Computed properties of Ru6Pt (C2/m)

The starting structure is that of Ru (Fm-3m), with 1/7 of the Ru replaced by Pt in one ordered arrangement.

Structure relaxed by PBEsol in our DFT code. Also run on that structure: the hybrid HSE06 (our DFT code). Relaxed separately: the machine-learned potential PET-OMAD-S.

Computing times, on virtual CPUs of a shared AMD EPYC server
Method | k-points | One run
PBEsol (our DFT code) | 14×14×5 | 90 s on 1 CPU
r2SCAN (VASP) | 14×14×5 | not given
HSE06 (our DFT code) | 13×13×5 | 64 s on 12 CPUs
PET-OMAD-S | n/a | under 1 s on 1 CPU
One run is the wall time to compute the 7-atom cell from scratch, at fixed geometry with those k-points, plus any analysis of its bands, orbitals and charges, which differs between methods.

HSE06 tends to make a metal's bands too wide and its moments too large, so a GGA is often nearer to measurement. The density of states is a broadened average over interpolated bands, and can be 20% or more from the value at the Fermi level itself.

The crystal is monoclinic, C2/m (No. 12), with a = 8.884 Å, b = 2.673 Å, c = 8.050 Å, β = 95.8°. Its sites are Ru 4i (0.074, 0, 0.290), 4i (0.358, 0, 0.431), 4i (0.784, 0, 0.147); Pt 2b (0, 1/2, 0).

Formation energy (eV/atom): PBEsol gives 0.071, PET-OMAD-S gives 0.093
Volume per atom (Å³): PBEsol gives 13.58, PET-OMAD-S gives 13.57
Bulk modulus (GPa): PBEsol gives 335, PET-OMAD-S gives 317
Density of states at E_F (states/eV per atom): PBEsol gives 1.00, HSE06 gives 0.75
Shear modulus (GPa): PBEsol gives 206, PET-OMAD-S gives 194
Debye temperature from elasticity (K): PBEsol gives 531, PET-OMAD-S gives 515
Highest phonon at Γ (cm⁻¹): PBEsol gives 221, PET-OMAD-S gives 216

It has no band gap in PBEsol, and the states at the Fermi level are mainly Ru d. It has none in HSE06 either.

At 0 K, PBEsol finds no imaginary vibration at the zone centre. In PBEsol it is unstable against its elements.